Relaxed structures: ThNF

In ThNF, one Th atom in 8 was replaced by Zr, Ce or Ta. All runs used one cell of 24 atoms, in which the atoms and the lattice relaxed.

ThNF (R-3m), relaxed in HISS:
{"group": "R-3m", "cell": {"a": 3.996, "c": 20.253}, "sites": [["F", "6c", 0, 0, 0.3679], ["N", "6c", 0, 0, 0.1222], ["Th", "6c", 0, 0, 0.2383]]}

Zr substituting for Th in ThNF (R-3m), 1 in 8, relaxed in HSE06:
{"group": "R3m", "cell": {"a": 7.924, "c": 20.367}, "sites": [["F", "3a", 0, 0, 0.3742], ["F", "3a", 0, 0, 0.6313], ["F", "9b", 0.1736, 0.3472, 0.9629], ["F", "9b", 0.1807, 0.3614, 0.6972], ["N", "3a", 0, 0, 0.1244], ["N", "3a", 0, 0, 0.8811], ["N", "9b", 0.1691, 0.3382, 0.2084], ["N", "9b", 0.1782, 0.3563, 0.455], ["Th", "3a", 0, 0, 0.2371], ["Th", "9b", 0.0029, 0.5015, 0.7607], ["Th", "9b", 0.004, 0.502, 0.2395], ["Zr", "3a", 0, 0, 0.7806]]}

Zr substituting for Th in ThNF (R-3m), 1 in 8, relaxed in PBEsol:
{"group": "R3m", "cell": {"a": 7.879, "c": 20.215}, "sites": [["F", "3a", 0, 0, 0.3689], ["F", "3a", 0, 0, 0.6271], ["F", "9b", 0.0106, 0.5053, 0.3702], ["F", "9b", 0.0214, 0.5107, 0.6351], ["N", "3a", 0, 0, 0.1193], ["N", "3a", 0, 0, 0.8762], ["N", "9b", 0.0036, 0.5018, 0.1248], ["N", "9b", 0.0213, 0.5106, 0.8782], ["Th", "3a", 0, 0, 0.7622], ["Th", "9b", 0.168, 0.3359, 0.5733], ["Th", "9b", 0.1685, 0.337, 0.0934], ["Zr", "3a", 0, 0, 0.2209]]}

Zr substituting for Th in ThNF (R-3m), 1 in 8, relaxed in r2SCAN:
{"group": "R3m", "cell": {"a": 7.946, "c": 20.329}, "sites": [["F", "3a", 0, 0, 0.3726], ["F", "3a", 0, 0, 0.633], ["F", "9b", 0.1723, 0.3446, 0.9635], ["F", "9b", 0.1786, 0.3572, 0.6977], ["N", "3a", 0, 0, 0.1239], ["N", "3a", 0, 0, 0.8806], ["N", "9b", 0.1688, 0.3377, 0.2089], ["N", "9b", 0.1778, 0.3555, 0.4545], ["Th", "3a", 0, 0, 0.2379], ["Th", "9b", 0.0028, 0.5014, 0.76], ["Th", "9b", 0.0035, 0.5018, 0.2399], ["Zr", "3a", 0, 0, 0.7788]]}

Zr substituting for Th in ThNF (R-3m), 1 in 8, relaxed in HISS:
{"group": "R3m", "cell": {"a": 7.921, "c": 20.297}, "sites": [["F", "3a", 0, 0, 0.3671], ["F", "3a", 0, 0, 0.6267], ["F", "9b", 0.0132, 0.5066, 0.3699], ["F", "9b", 0.0284, 0.5142, 0.6364], ["N", "3a", 0, 0, 0.1191], ["N", "3a", 0, 0, 0.8758], ["N", "9b", 0.0051, 0.5026, 0.1245], ["N", "9b", 0.0234, 0.5117, 0.8789], ["Th", "3a", 0, 0, 0.7626], ["Th", "9b", 0.1681, 0.3363, 0.5729], ["Th", "9b", 0.1685, 0.337, 0.0937], ["Zr", "3a", 0, 0, 0.22]]}

Ce substituting for Th in ThNF (R-3m), 1 in 8, relaxed in HSE06:
{"group": "R3m", "cell": {"a": 7.962, "c": 20.276}, "sites": [["Ce", "3a", 0, 0, 0.267], ["F", "3a", 0, 0, 0.1308], ["F", "3a", 0, 0, 0.8698], ["F", "9b", 0.1681, 0.3362, 0.4643], ["F", "9b", 0.1698, 0.3397, 0.201], ["N", "3a", 0, 0, 0.377], ["N", "3a", 0, 0, 0.623], ["N", "9b", 0.1671, 0.3343, 0.7101], ["N", "9b", 0.1703, 0.3405, 0.9559], ["Th", "3a", 0, 0, 0.738], ["Th", "9b", 0.0013, 0.5007, 0.2613], ["Th", "9b", 0.0017, 0.5008, 0.7388]]}

Ce substituting for Th in ThNF (R-3m), 1 in 8, relaxed in PBEsol:
{"group": "R3m", "cell": {"a": 7.918, "c": 20.162}, "sites": [["Ce", "3a", 0, 0, 0.7649], ["F", "3a", 0, 0, 0.3693], ["F", "3a", 0, 0, 0.6305], ["F", "9b", 0.1677, 0.3353, 0.9643], ["F", "9b", 0.1689, 0.3378, 0.7015], ["N", "3a", 0, 0, 0.123], ["N", "3a", 0, 0, 0.877], ["N", "9b", 0.1669, 0.3339, 0.2102], ["N", "9b", 0.1692, 0.3384, 0.456], ["Th", "3a", 0, 0, 0.2386], ["Th", "9b", 0.001, 0.5005, 0.7607], ["Th", "9b", 0.0013, 0.5006, 0.2394]]}

Ce substituting for Th in ThNF (R-3m), 1 in 8, relaxed in r2SCAN:
{"group": "R3m", "cell": {"a": 7.986, "c": 20.29}, "sites": [["Ce", "3a", 0, 0, 0.265], ["F", "3a", 0, 0, 0.1315], ["F", "3a", 0, 0, 0.8689], ["F", "9b", 0.1678, 0.3355, 0.4648], ["F", "9b", 0.1691, 0.3382, 0.201], ["N", "3a", 0, 0, 0.3775], ["N", "3a", 0, 0, 0.6226], ["N", "9b", 0.167, 0.334, 0.7105], ["N", "9b", 0.1694, 0.3387, 0.9556], ["Th", "3a", 0, 0, 0.7386], ["Th", "9b", 0.0011, 0.5006, 0.2607], ["Th", "9b", 0.0013, 0.5007, 0.7394]]}

Ce substituting for Th in ThNF (R-3m), 1 in 8, relaxed in HISS:
{"group": "R3m", "cell": {"a": 7.959, "c": 20.208}, "sites": [["Ce", "3a", 0, 0, 0.2332], ["F", "3a", 0, 0, 0.3682], ["F", "3a", 0, 0, 0.6309], ["F", "9b", 0.0025, 0.5012, 0.3685], ["F", "9b", 0.0058, 0.5029, 0.6326], ["N", "3a", 0, 0, 0.1229], ["N", "3a", 0, 0, 0.8774], ["N", "9b", 0.001, 0.5005, 0.1229], ["N", "9b", 0.0077, 0.5038, 0.8779], ["Th", "3a", 0, 0, 0.7618], ["Th", "9b", 0.1673, 0.3347, 0.5722], ["Th", "9b", 0.1675, 0.3349, 0.0944]]}

Ta substituting for Th in ThNF (R-3m), 1 in 8, spin-polarized, relaxed in HSE06:
{"group": "R3m", "cell": {"a": 7.915, "c": 20.437}, "sites": [["F", "3a", 0, 0, 0.3693], ["F", "3a", 0, 0, 0.6313], ["F", "9b", 0.0118, 0.5059, 0.3713], ["F", "9b", 0.0384, 0.5192, 0.6382], ["N", "3a", 0, 0, 0.1163], ["N", "3a", 0, 0, 0.8762], ["N", "9b", 0.0441, 0.522, 0.8793], ["N", "9b", 0.1667, 0.3334, 0.458], ["Ta", "3a", 0, 0, 0.2092], ["Th", "3a", 0, 0, 0.7621], ["Th", "9b", 0.1677, 0.3354, 0.5722], ["Th", "9b", 0.1727, 0.3455, 0.093]]}

Ta substituting for Th in ThNF (R-3m), 1 in 8, spin-polarized, relaxed in PBEsol:
{"group": "R3m", "cell": {"a": 7.874, "c": 20.299}, "sites": [["F", "3a", 0, 0, 0.3689], ["F", "3a", 0, 0, 0.6312], ["F", "9b", 0.1719, 0.3438, 0.9621], ["F", "9b", 0.1845, 0.3691, 0.6957], ["N", "3a", 0, 0, 0.1236], ["N", "3a", 0, 0, 0.8837], ["N", "9b", 0.1667, 0.3334, 0.2085], ["N", "9b", 0.1875, 0.375, 0.454], ["Ta", "3a", 0, 0, 0.7899], ["Th", "3a", 0, 0, 0.2383], ["Th", "9b", 0.0021, 0.5011, 0.7605], ["Th", "9b", 0.0116, 0.5058, 0.2407]]}

Ta substituting for Th in ThNF (R-3m), 1 in 8, spin-polarized, relaxed in r2SCAN:
{"group": "R3m", "cell": {"a": 7.936, "c": 20.436}, "sites": [["F", "3a", 0, 0, 0.3681], ["F", "3a", 0, 0, 0.6319], ["F", "9b", 0.0109, 0.5055, 0.3708], ["F", "9b", 0.0377, 0.5189, 0.6381], ["N", "3a", 0, 0, 0.1165], ["N", "3a", 0, 0, 0.8764], ["N", "9b", 0.0003, 0.5001, 0.1244], ["N", "9b", 0.0441, 0.522, 0.8799], ["Ta", "3a", 0, 0, 0.2099], ["Th", "3a", 0, 0, 0.7616], ["Th", "9b", 0.1676, 0.3352, 0.5728], ["Th", "9b", 0.1726, 0.3452, 0.0925]]}

Ta substituting for Th in ThNF (R-3m), 1 in 8, spin-polarized, relaxed in HISS:
{"group": "R3m", "cell": {"a": 7.91, "c": 20.379}, "sites": [["F", "3a", 0, 0, 0.3686], ["F", "3a", 0, 0, 0.6319], ["F", "9b", 0.0111, 0.5055, 0.3707], ["F", "9b", 0.0387, 0.5193, 0.6384], ["N", "3a", 0, 0, 0.1165], ["N", "3a", 0, 0, 0.8765], ["N", "9b", 0.0452, 0.5226, 0.8798], ["N", "9b", 0.1668, 0.3337, 0.4576], ["Ta", "3a", 0, 0, 0.2095], ["Th", "3a", 0, 0, 0.762], ["Th", "9b", 0.1676, 0.3353, 0.5724], ["Th", "9b", 0.1727, 0.3455, 0.0928]]}
